Relaxed structures: Co5Pd3

One point defect at a time was put into Co5Pd3: Co vacancy (next to 8 Co and 4 Pd); Pd vacancy (next to 10 Co and 2 Pd); Co-on-Pd antisite (next to 10 Co and 2 Pd). The perfect cell has 32 atoms. Its lattice was held, and the atoms relaxed.

Co5Pd3 (I4/mmm), spin-polarized, relaxed in r2SCAN:
{"group": "I4/mmm", "cell": {"a": 5.218, "c": 7.397}, "sites": [["Co", "2b", 0, 0, 0.5], ["Co", "8f", 0.25, 0.25, 0.25], ["Pd", "2a", 0, 0, 0], ["Pd", "4c", 0, 0.5, 0]]}

A neutral Co vacancy (next to 8 Co and 4 Pd) in Co5Pd3 (I4/mmm), 32-atom cell, spin-polarized, relaxed in PBEsol:
{"group": "I4/mmm", "cell": {"a": 7.321, "c": 14.54}, "sites": [["Co", "2b", 0, 0, 0.5], ["Co", "4d", 0, 0.5, 0.25], ["Co", "16n", 0, 0.2485, 0.3758], ["Co", "16n", 0, 0.2587, 0.1272], ["Pd", "4c", 0, 0.5, 0], ["Pd", "4e", 0, 0, 0.2475], ["Pd", "8f", 0.25, 0.25, 0.25], ["Pd", "8h", 0.2434, 0.2434, 0]]}

A neutral Co vacancy (next to 8 Co and 4 Pd) in Co5Pd3 (I4/mmm), 32-atom cell, spin-polarized, relaxed in r2SCAN:
{"group": "I4/mmm", "cell": {"a": 7.379, "c": 14.794}, "sites": [["Co", "2b", 0, 0, 0.5], ["Co", "4d", 0, 0.5, 0.25], ["Co", "16n", 0, 0.2452, 0.3767], ["Co", "16n", 0, 0.2633, 0.1289], ["Pd", "4c", 0, 0.5, 0], ["Pd", "4e", 0, 0, 0.2455], ["Pd", "8f", 0.25, 0.25, 0.25], ["Pd", "8h", 0.2367, 0.2367, 0]]}

A neutral Pd vacancy (next to 10 Co and 2 Pd) in Co5Pd3 (I4/mmm), 32-atom cell, spin-polarized, relaxed in PBEsol:
{"group": "Fmmm", "cell": {"a": 10.354, "b": 10.354, "c": 14.54}, "sites": [["Co", "8c", 0, 0.25, 0.25], ["Co", "8g", 0.245, 0, 0.5], ["Co", "32p", 0.1231, 0.1259, 0.1251], ["Co", "32p", 0.1233, 0.1193, 0.3781], ["Pd", "4a", 0, 0, 0], ["Pd", "8d", 0.25, 0, 0.25], ["Pd", "8e", 0.25, 0.25, 0], ["Pd", "8f", 0.25, 0.25, 0.25], ["Pd", "8h", 0, 0.2411, 0.5], ["Pd", "8i", 0, 0, 0.2507]]}

A neutral Pd vacancy (next to 10 Co and 2 Pd) in Co5Pd3 (I4/mmm), 32-atom cell, spin-polarized, relaxed in r2SCAN:
{"group": "Fmmm", "cell": {"a": 10.435, "b": 10.435, "c": 14.794}, "sites": [["Co", "8c", 0, 0.25, 0.25], ["Co", "8g", 0.2429, 0, 0.5], ["Co", "32p", 0.1221, 0.1203, 0.3758], ["Co", "32p", 0.1249, 0.1279, 0.1239], ["Pd", "4a", 0, 0, 0], ["Pd", "8d", 0.25, 0, 0.25], ["Pd", "8e", 0.25, 0.25, 0], ["Pd", "8f", 0.25, 0.25, 0.25], ["Pd", "8h", 0, 0.2358, 0.5], ["Pd", "8i", 0, 0, 0.246]]}

A neutral Co-on-Pd antisite (next to 10 Co and 2 Pd) in Co5Pd3 (I4/mmm), 32-atom cell, spin-polarized, relaxed in PBEsol:
{"group": "Fmmm", "cell": {"a": 10.354, "b": 10.354, "c": 14.54}, "sites": [["Co", "4b", 0, 0, 0.5], ["Co", "8c", 0, 0.25, 0.25], ["Co", "8g", 0.2463, 0, 0.5], ["Co", "32p", 0.1232, 0.1202, 0.3776], ["Co", "32p", 0.1244, 0.125, 0.1251], ["Pd", "4a", 0, 0, 0], ["Pd", "8d", 0.25, 0, 0.25], ["Pd", "8e", 0.25, 0.25, 0], ["Pd", "8f", 0.25, 0.25, 0.25], ["Pd", "8h", 0, 0.2459, 0.5], ["Pd", "8i", 0, 0, 0.25]]}

A neutral Co-on-Pd antisite (next to 10 Co and 2 Pd) in Co5Pd3 (I4/mmm), 32-atom cell, spin-polarized, relaxed in r2SCAN:
{"group": "Fmmm", "cell": {"a": 10.435, "b": 10.435, "c": 14.794}, "sites": [["Co", "4b", 0, 0, 0.5], ["Co", "8c", 0, 0.25, 0.25], ["Co", "8g", 0.2469, 0, 0.5], ["Co", "32p", 0.1245, 0.1215, 0.3786], ["Co", "32p", 0.1246, 0.1242, 0.1256], ["Pd", "4a", 0, 0, 0], ["Pd", "8d", 0.25, 0, 0.25], ["Pd", "8e", 0.25, 0.25, 0], ["Pd", "8f", 0.25, 0.25, 0.25], ["Pd", "8h", 0, 0.2474, 0.5], ["Pd", "8i", 0, 0, 0.253]]}
